Crystal record: SrCdSb2 (P4/nmm)

This crystal was modelled from BaZnSb2 (P4/nmm) by replacing Zn by Cd, then replacing Ba by Sr.

Structure relaxed by r2SCAN in our DFT code. Relaxed separately: PBEsol (our DFT code), the machine-learned potential PET-OMAD-S and the hybrid LC-ωPBE (our DFT code).

Computing times, on virtual CPUs of a shared AMD EPYC server
Method | k-points | One run
r2SCAN (our DFT code) | 6×6×2 | 51 s on 1 CPU
r2SCAN (VASP) | 6×6×2 | not given
PBEsol (our DFT code) | 6×6×2 | 24 s on 1 CPU
r2SCAN+SOC (our DFT code) | 6×6×2 | 50 s on 2 CPUs
HSE06 (our DFT code) | 5×5×2 | 57 s on 2 CPUs
LC-ωPBE (our DFT code) | 5×5×2 | 75 s on 2 CPUs
PET-OMAD-S | n/a | under 1 s on 1 CPU
One run is the wall time to compute the 8-atom cell from scratch, at fixed geometry with those k-points, plus any analysis of its bands, orbitals and charges, which differs between methods. Semilocal runs correct the energies, forces and stresses of HSE06 (our DFT code) and LC-ωPBE (our DFT code) for a coarse k-mesh, and a single run's time leaves them out.

A machine-learned potential finds that this structure, once disturbed, distorts and gains at least 11 meV per atom. LC-ωPBE is a long-range-corrected hybrid that was made for molecules, and leaves out a solid's screening.

Tetragonal, P4/nmm (No. 129, origin choice 1), with a = 4.493 Å, c = 11.864 Å
Cd 2a (0, 0, 0)
Sb 2b (0, 0, 1/2), 2c (0, 1/2, 0.1605)
Sr 2c (1/2, 0, 0.2786)

Sr has 8 Sb at 3.46 to 3.47 Å.

At 0 K, PBEsol finds it unstable, with imaginary vibration at the zone centre (down to 52i cm⁻¹).

Method | Formation energy (eV/atom) | Volume per atom (Å³)
r2SCAN | −0.693 | 29.93
PBEsol | −0.588 | 28.26
PET-OMAD-S | −0.585 | 28.41
LC-ωPBE | n/a | 28.88

It has no band gap in r2SCAN. It has none in HSE06 either. mBJ in the program VASP has no result, as it failed a test of convergence.